Relaxed structures: InAl4As4Sb

In InAl4As4Sb, one Al atom in 12 (site 2 of 4) was replaced by Si, Zn or Ga. All runs used one cell of 30 atoms, in which the atoms and the lattice relaxed.

Si substituting for Al (site 2 of 4) in InAl4As4Sb (Imm2), 1 in 12, relaxed in LDA (VASP):
30
Lattice="-4.1031 0 4.1315 8.203 0 4.1283 -2.0515 14.4913 2.0657" pbc="T T T"
As 0.007 1.478 2.058
Al -2.033 2.829 2.056
Al 2.05 2.834 2.065
As -0.007 7.362 2.089
Al -2.059 8.755 2.083
Sb 6.152 4.432 4.129
Sb -2.036 4.45 4.127
Sb 2.034 4.45 4.133
Si -0.001 6.029 4.13
Al 4.101 6.056 4.135
As -2.055 10.105 4.141
As 2.053 10.105 4.119
Al -0.001 11.479 4.13
As -0.01 1.478 6.202
As 4.1 1.501 6.195
Al 2.031 2.829 6.205
As 0.005 7.362 6.171
As 4.1 7.398 6.195
Al -2.053 8.738 6.196
Al 2.057 8.755 6.178
As -4.108 12.807 6.193
As 0.003 12.807 6.2
As 4.1 12.806 6.195
In -2.053 14.39 6.196
In 2.052 14.393 6.204
In 6.149 14.393 6.185
Al 4.1 6.056 8.254
As 2.049 10.087 8.26
Al 0.002 11.471 8.262
Al 4.096 11.471 8.258

Zn substituting for Al (site 2 of 4) in InAl4As4Sb (Imm2), 1 in 12, relaxed in LDA (VASP):
30
Lattice="-4.0437 0 4.1121 8.0867 0 4.1113 -2.0219 14.7277 2.056" pbc="T T T"
As -0.001 1.481 2.049
Al -2 8.904 2.042
Al -2.022 2.865 2.066
Al 2.022 2.864 2.056
As 0.008 7.503 2.061
In -2.02 14.617 2.053
Sb -1.954 4.481 4.116
Sb 1.953 4.481 4.108
Sb 6.065 4.484 4.111
Al -4.004 6.173 4.123
Zn 0 6.225 4.112
Al 4.003 6.173 4.101
As -2.015 10.267 4.106
As 2.015 10.267 4.118
Al -4.035 11.664 4.112
Al 0 11.666 4.112
As 0.001 1.481 6.175
As 4.043 1.482 6.168
Al 2.022 2.865 6.158
As -0.008 7.503 6.162
As 4.043 7.513 6.168
Al -2.022 8.902 6.168
Al 2 8.904 6.182
As -4.037 13.014 6.167
As -0.007 13.014 6.168
As 4.043 13.013 6.168
In -2.022 14.63 6.168
In 2.019 14.617 6.171
As 2.021 10.287 8.224
Al -0.01 11.664 8.224

Ga substituting for Al (site 2 of 4) in InAl4As4Sb (Imm2), 1 in 12, relaxed in LDA (VASP):
30
Lattice="-4.1118 0 4.1121 8.2237 0 4.1122 -2.0559 14.5356 2.056" pbc="T T T"
As 0.001 1.486 2.056
Al -2.053 2.837 2.058
Al 2.056 2.84 2.056
As -0.001 7.408 2.072
Al -2.054 8.78 2.061
Sb -2.058 4.449 4.112
Sb 2.059 4.449 4.112
Sb 6.168 4.439 4.112
Ga 0 6.015 4.112
Al -4.115 6.052 4.117
Al 4.115 6.052 4.107
As -2.058 10.145 4.116
As 2.058 10.145 4.109
Al 0 11.51 4.112
As -0.001 1.486 6.168
As 4.112 1.488 6.168
Al 2.053 2.837 6.166
As 0.001 7.408 6.152
As 4.112 7.418 6.168
Al -2.056 8.772 6.168
Al 2.054 8.78 6.163
As -4.113 12.856 6.168
As 0.002 12.856 6.168
As 4.112 12.856 6.168
In -2.056 14.435 6.168
In 2.057 14.437 6.169
In 6.167 14.437 6.167
As 2.056 10.14 8.224
Al 0.002 11.511 8.224
Al 4.11 11.511 8.224
